Relaxed structures: ZrPtS4

A uniaxial stress strained ZrPtS4 along [010]. Positive strain is tensile. Indices refer to the conventional cell of the ordered crystal (P2/m). On the hexagonal axes of the simpler crystal in which Zr and Pt aren't told apart, [010] is of the type <11-20>. The atoms and the rest of the lattice relaxed, so that the only stress is the imposed one.

ZrPtS4 (P2/m), -2% uniaxial strain along [010], relaxed in PBE+D3(BJ) (VASP):
{"group": "P2/m", "cell": {"a": 5.665, "b": 3.536, "c": 5.853, "beta": 92.35}, "sites": [["Pt", "1f", 0, 0.5, 0.5], ["S", "2m", 0.2513, 0, 0.6489], ["S", "2n", 0.2693, 0.5, 0.1839], ["Zr", "1a", 0, 0, 0]]}

ZrPtS4 (P2/m), -1% uniaxial strain along [010], relaxed in PBE+D3(BJ) (VASP):
{"group": "P2/m", "cell": {"a": 5.645, "b": 3.572, "c": 5.839, "beta": 92.63}, "sites": [["Pt", "1f", 0, 0.5, 0.5], ["S", "2m", 0.2507, 0, 0.6484], ["S", "2n", 0.2692, 0.5, 0.1837], ["Zr", "1a", 0, 0, 0]]}

ZrPtS4 (P2/m), +1% uniaxial strain along [010], relaxed in PBE+D3(BJ) (VASP):
{"group": "P2/m", "cell": {"a": 5.606, "b": 3.645, "c": 5.811, "beta": 93.19}, "sites": [["Pt", "1f", 0, 0.5, 0.5], ["S", "2m", 0.2497, 0, 0.6476], ["S", "2n", 0.2691, 0.5, 0.1833], ["Zr", "1a", 0, 0, 0]]}

ZrPtS4 (P2/m), +2% uniaxial strain along [010], relaxed in PBE+D3(BJ) (VASP):
{"group": "P2/m", "cell": {"a": 5.584, "b": 3.681, "c": 5.797, "beta": 93.52}, "sites": [["Pt", "1f", 0, 0.5, 0.5], ["S", "2m", 0.2494, 0, 0.6474], ["S", "2n", 0.2692, 0.5, 0.1834], ["Zr", "1a", 0, 0, 0]]}

ZrPtS4 (P2/m), +2% uniaxial strain along [010], other dimensions held, relaxed in PBE+D3(BJ) (VASP):
{"group": "P2/m", "cell": {"a": 5.625, "b": 3.681, "c": 5.825, "beta": 92.92}, "sites": [["Pt", "1f", 0, 0.5, 0.5], ["S", "2m", 0.2469, 0, 0.6455], ["S", "2n", 0.2666, 0.5, 0.1816], ["Zr", "1a", 0, 0, 0]]}
